Relaxed structures: GaAlP2

A uniaxial stress strained GaAlP2 along [001]. Positive strain is tensile. The atoms and the rest of the lattice relaxed, so that the only stress is the imposed one.

GaAlP2 (P-4m2), -0.75% uniaxial strain along [001], relaxed in PBEsol (VASP):
{"group": "P-4m2", "cell": {"a": 3.868, "c": 5.411}, "sites": [["Al", "1a", 0, 0, 0], ["Ga", "1c", 0.5, 0.5, 0.5], ["P", "2g", 0, 0.5, 0.2503]]}

GaAlP2 (P-4m2), +0.75% uniaxial strain along [001], relaxed in PBEsol (VASP):
{"group": "P-4m2", "cell": {"a": 3.849, "c": 5.492}, "sites": [["Al", "1a", 0, 0, 0], ["Ga", "1c", 0.5, 0.5, 0.5], ["P", "2g", 0, 0.5, 0.2505]]}

GaAlP2 (P-4m2), +1.5% uniaxial strain along [001], relaxed in PBEsol (VASP):
{"group": "P-4m2", "cell": {"a": 3.84, "c": 5.533}, "sites": [["Al", "1a", 0, 0, 0], ["Ga", "1c", 0.5, 0.5, 0.5], ["P", "2g", 0, 0.5, 0.2506]]}

GaAlP2 (P-4m2), +1.5% uniaxial strain along [001], other dimensions held, relaxed in PBEsol (VASP):
{"group": "P-4m2", "cell": {"a": 3.858, "c": 5.533}, "sites": [["Al", "1a", 0, 0, 0], ["Ga", "1c", 0.5, 0.5, 0.5], ["P", "2g", 0, 0.5, 0.2505]]}
